Crystal record: ErVC2 (R-3m)

This crystal was derived from YNbC2 (R-3m; itself made from HfC by substitution) by replacing Y by Er, then replacing Nb by V.

Structure relaxed by PBEsol in the program VASP. Also run on that structure: PBE+U (our DFT code; an effective U of 6 eV on Er f (orthogonalised atomic orbitals)). Relaxed separately: the machine-learned potential SevenNet-0.

Computing times, on virtual CPUs of a shared Intel Xeon (Granite Rapids) server
Method | k-points | One run
PBEsol (VASP) | 14×14×14 | not given
PBE+U (our DFT code) | 14×14×14 | 3.7 min on 2 CPUs
r2SCAN (our DFT code) | 14×14×14 | 78 s on 8 CPUs
SevenNet-0 | n/a | under 1 s on 1 CPU
One run is the wall time to compute the 4-atom cell from scratch, at fixed geometry with those k-points, plus any analysis of its bands, orbitals and charges, which differs between methods.

The density of states is a broadened average over interpolated bands, and can be 20% or more from the value at the Fermi level itself. The formation energy's elemental references include diamond-cubic C. PBEsol: Without U the 4f levels lie too near the Fermi level. PBE+U: An open 4f shell can settle in one of several states, which need not be the lowest. The Fermi velocity is from interpolated bands, which at times puts it 10 to 20% too low. The spins were started parallel, and another order may lie lower.

data_ErVC2
_symmetry_space_group_name_H-M 'R-3m'
_symmetry_Int_Tables_number 166
_cell_length_a 3.116
_cell_length_b 3.116
_cell_length_c 15.93
_cell_angle_alpha 90
_cell_angle_beta 90
_cell_angle_gamma 120
loop_
_atom_site_label
_atom_site_fract_x
_atom_site_fract_y
_atom_site_fract_z
C1 0 0 0.2636
Er1 0 0 0.5
V1 0 0 0

At 0 K, SevenNet-0 finds it unstable, with imaginary vibration in a supercell of 32 atoms (down to 44i cm⁻¹).

Formation energy (eV/atom): PBEsol gives −0.258, SevenNet-0 gives −0.398
Spin moment per atom (μB): PBEsol gives 0.69, PBE+U gives 0.75
Volume per atom (Å³): PBEsol gives 11.17, SevenNet-0 gives 11.79
Bulk modulus (GPa): SevenNet-0 gives 194
Density of states at E_F (states/eV per atom): PBEsol gives 1.76, PBE+U gives 0.23
Mean Fermi velocity (10⁵ m/s): PBEsol gives 1.0, PBE+U gives 4.6

It has no band gap in PBEsol, and the states at the Fermi level are mainly Er f. All-electron PBEsol in the program FLEUR disagrees on the density of states at E_F, giving 4.56 states/eV per atom.